Relaxed structures: Ni4GeSi3

In Ni4GeSi3, one Ni atom in 16 (site 3 of 4) was replaced by Mn or Co. All runs used one cell of 32 atoms, in which the atoms and the lattice relaxed.

Mn substituting for Ni (site 3 of 4) in Ni4GeSi3 (Pm), 1 in 16, spin-polarized, relaxed in PBEsol:
32
Lattice="-5.2155 0 5.6704 5.2168 0 5.6716 -5.2162 6.5767 -0.0006" pbc="T T T"
Ni -2.582 1.638 1.743
Ni -2.62 4.978 1.739
Ge 0.913 0 2.406
Ge -4.246 3.293 2.374
Si -0.966 1.615 3.318
Si -0.957 4.915 3.306
Si -6.182 4.962 3.317
Ni -2.584 0 3.941
Ni 2.704 0 3.943
Ni -2.544 3.299 3.938
Mn 0.05 0 4.625
Ni 0.022 3.241 4.621
Ni -5.194 3.336 4.621
Si 1.655 1.622 5.229
Si -3.583 1.661 5.208
Si -3.562 4.954 5.228
Si -1.634 0 6.096
Si 3.594 0 6.129
Si -6.902 3.304 6.121
Si -1.686 3.273 6.122
Ni -5.289 1.675 6.687
Ni -0.075 1.678 6.726
Ni -5.291 4.899 6.726
Ni -0.073 4.902 6.688
Ni -2.62 1.599 7.41
Ni -2.581 4.939 7.414
Ge 0.952 0 8.003
Ge -4.245 3.284 8.045
Si -0.956 1.662 8.977
Ni -2.543 3.278 9.609
Ni 0.034 0 10.276
Si -3.582 4.916 10.879

Co substituting for Ni (site 3 of 4) in Ni4GeSi3 (Pm), 1 in 16, relaxed in PBEsol:
32
Lattice="-5.1705 0 5.6087 5.1736 0 5.6116 -5.172 6.6782 -0.0014" pbc="T T T"
Ni -2.572 1.672 1.737
Ni -2.589 5.024 1.723
Ge 0.923 0 2.346
Ge -4.227 3.342 2.322
Si -0.94 1.658 3.322
Si -6.112 5.02 3.32
Si -0.951 5.011 3.29
Ni -2.531 0 3.888
Ni 2.658 0 3.893
Ni -2.521 3.349 3.894
Co 0.034 0 4.557
Ni -5.139 3.325 4.573
Ni 0.033 3.353 4.575
Si 1.625 1.649 5.142
Si -3.527 1.671 5.142
Si -3.547 5.029 5.14
Si -1.627 0 6.047
Si 3.528 0 6.081
Si -6.832 3.336 6.07
Si -1.66 3.342 6.071
Ni -5.244 1.668 6.625
Ni -0.079 1.682 6.63
Ni -5.251 4.996 6.629
Ni -0.072 5.01 6.627
Ni -2.587 1.654 7.333
Ni -2.571 5.006 7.347
Ge 0.947 0 7.916
Ge -4.225 3.336 7.932
Si -0.949 1.667 8.9
Ni -2.52 3.33 9.504
Ni 0.035 0 10.178
Si -3.525 5.007 10.752
